Relaxed structures: Ba2CaB2O6

Films of Ba2CaB2O6 with (100) faces were cut to different thicknesses. Each has the bulk's composition, and bare surfaces. The in-plane lattice was held at the bulk's, and all atoms relaxed.

Ba2CaB2O6 (C2/m), relaxed in PBEsol (Quantum ESPRESSO):
{"group": "C2/m", "cell": {"a": 9.647, "b": 5.423, "c": 6.603, "beta": 119.74}, "sites": [["B", "4i", 0.0617, 0.5, 0.7542], ["Ba", "4i", 0.2112, 0, 0.6858], ["Ca", "2a", 0, 0, 0], ["O", "4i", 0.2234, 0.5, 0.827], ["O", "8j", 0.0197, 0.2789, 0.2756]]}

The (100) surface of Ba2CaB2O6 (C2/m), 4.2 Å film, relaxed in PBEsol (Quantum ESPRESSO):
11
Lattice="6.6028 0 0 0 5.4232 0 0 0 16.7481" pbc="T T F"
O 6.447 0 6.416
Ba 5.772 2.712 6.675
B 0.415 0 7.661
O 0.694 1.249 8.283
O 0.694 4.174 8.283
Ca 2.404 2.712 8.374
O 4.113 1.249 8.465
O 4.113 4.174 8.465
B 4.392 0 9.087
Ba 5.638 2.712 10.073
O 4.963 0 10.332

The (100) surface of Ba2CaB2O6 (C2/m), 8.4 Å film, relaxed in PBEsol (Quantum ESPRESSO):
22
Lattice="6.6028 0 0 0 5.4232 0 0 0 20.9456" pbc="T T F"
O 6.486 0 6.387
Ba 5.822 2.712 6.757
B 0.502 0 7.59
O 0.813 1.211 8.26
O 0.813 4.212 8.26
O 4.217 1.231 8.471
Ca 2.499 2.712 8.512
O 4.217 4.192 8.471
B 4.544 0 9.012
O 5.203 0 10.265
Ba 5.738 2.712 10.297
Ba 1.474 0 10.649
O 2.008 2.712 10.68
B 2.667 2.712 11.933
Ca 4.712 0 12.434
O 2.994 1.48 12.475
O 2.994 3.943 12.475
O 6.398 1.5 12.686
O 6.398 3.923 12.686
B 0.106 2.712 13.355
Ba 1.389 0 14.189
O 0.725 2.712 14.559

The (100) surface of Ba2CaB2O6 (C2/m), 12.6 Å film, relaxed in PBEsol (Quantum ESPRESSO):
33
Lattice="6.6028 0 0 0 5.4232 0 0 0 25.1431" pbc="T T F"
O 0.01 0 6.48
Ba 5.84 2.712 6.734
B 0.484 0 7.748
O 4.156 1.229 8.251
O 4.156 4.194 8.251
O 0.728 1.214 8.446
O 0.728 4.209 8.446
Ca 2.454 2.712 8.499
B 4.337 0 8.876
Ba 5.512 2.712 10.175
O 4.64 0 10.253
O 2.539 2.712 10.716
Ba 1.711 0 10.762
B 2.867 2.712 12.065
O 6.541 1.51 12.413
O 6.541 3.913 12.413
Ca 4.807 0 12.572
O 3.073 1.51 12.73
O 3.073 3.913 12.73
B 0.144 2.712 13.078
Ba 1.301 0 14.381
O 0.473 2.712 14.427
O 4.975 0 14.89
Ba 4.103 2.712 14.968
B 5.278 0 16.267
Ca 0.558 2.712 16.644
O 2.284 1.214 16.697
O 2.284 4.209 16.697
O 5.459 1.229 16.892
O 5.459 4.194 16.892
B 2.528 0 17.396
Ba 3.775 2.712 18.409
O 3.002 0 18.663
